Relaxed structures: TiTaSTe3

In TiTaSTe3, every Ta atom was replaced by V or Re. Each began in the structure of TiTaSTe3, and the atoms and the lattice relaxed within its symmetry.

TiTaSTe3 (P3m1), relaxed in rVV10 (our DFT code):
{"group": "P3m1", "cell": {"a": 3.68, "c": 13.295}, "sites": [["S", "1b", "1/3", "2/3", 0.875], ["Ta", "1a", 0, 0, 0.9773], ["Te", "1b", "1/3", "2/3", 0.3744], ["Te", "1c", "2/3", "1/3", 0.1204], ["Te", "1c", "2/3", "1/3", 0.6438], ["Ti", "1a", 0, 0, 0.509]]}

TiTaSTe3 (P3m1), relaxed in r2SCAN+rVV10 (VASP):
{"group": "P3m1", "cell": {"a": 3.644, "c": 13.297}, "sites": [["S", "1b", "1/3", "2/3", 0.8767], ["Ta", "1a", 0, 0, 0.9779], ["Te", "1b", "1/3", "2/3", 0.3764], ["Te", "1c", "2/3", "1/3", 0.118], ["Te", "1c", "2/3", "1/3", 0.6418], ["Ti", "1a", 0, 0, 0.5091]]}

TiTaSTe3 (P3m1), relaxed in LDA (SIESTA):
{"group": "P3m1", "cell": {"a": 3.562, "c": 12.77}, "sites": [["S", "1b", "1/3", "2/3", 0.8703], ["Ta", "1a", 0, 0, 0.9762], ["Te", "1b", "1/3", "2/3", 0.3702], ["Te", "1c", "2/3", "1/3", 0.1243], ["Te", "1c", "2/3", "1/3", 0.6496], ["Ti", "1a", 0, 0, 0.5095]]}

TiVSTe3 (P3m1), spin-polarized, relaxed in r2SCAN+rVV10 (VASP):
{"group": "P3m1", "cell": {"a": 3.642, "c": 13.042}, "sites": [["S", "1b", "1/3", "2/3", 0.8859], ["Te", "1b", "1/3", "2/3", 0.376], ["Te", "1c", "2/3", "1/3", 0.1106], ["Te", "1c", "2/3", "1/3", 0.6476], ["Ti", "1a", 0, 0, 0.5116], ["V", "1a", 0, 0, 0.9684]]}

TiReSTe3 (P3m1), unstable to distortion according to a learned potential, relaxed in r2SCAN+rVV10 (VASP):
{"group": "P3m1", "cell": {"a": 3.69, "c": 12.777}, "sites": [["Re", "1a", 0, 0, 0.9648], ["S", "1b", "1/3", "2/3", 0.8939], ["Te", "1b", "1/3", "2/3", 0.3753], ["Te", "1c", "2/3", "1/3", 0.1059], ["Te", "1c", "2/3", "1/3", 0.6486], ["Ti", "1a", 0, 0, 0.5116]]}

TiReSTe3 (P3m1), unstable to distortion according to a learned potential, relaxed in LDA (SIESTA):
{"group": "P3m1", "cell": {"a": 3.625, "c": 12.259}, "sites": [["Re", "1a", 0, 0, 0.9638], ["S", "1b", "1/3", "2/3", 0.8885], ["Te", "1b", "1/3", "2/3", 0.368], ["Te", "1c", "2/3", "1/3", 0.1144], ["Te", "1c", "2/3", "1/3", 0.6547], ["Ti", "1a", 0, 0, 0.5105]]}

TiVSTe3 (P3m1), held on the lattice of TiTaSTe3, spin-polarized, relaxed in rVV10 (our DFT code):
{"group": "P3m1", "cell": {"a": 3.68, "c": 13.295}, "sites": [["S", "1b", "1/3", "2/3", 0.8869], ["Te", "1b", "1/3", "2/3", 0.376], ["Te", "1c", "2/3", "1/3", 0.1093], ["Te", "1c", "2/3", "1/3", 0.6472], ["Ti", "1a", 0, 0, 0.5113], ["V", "1a", 0, 0, 0.9693]]}

TiVSTe3 (P3m1), held on the lattice of TiTaSTe3, spin-polarized, relaxed in r2SCAN+rVV10 (VASP):
{"group": "P3m1", "cell": {"a": 3.644, "c": 13.294}, "sites": [["S", "1b", "1/3", "2/3", 0.8871], ["Te", "1b", "1/3", "2/3", 0.3789], ["Te", "1c", "2/3", "1/3", 0.1081], ["Te", "1c", "2/3", "1/3", 0.6458], ["Ti", "1a", 0, 0, 0.5122], ["V", "1a", 0, 0, 0.9679]]}
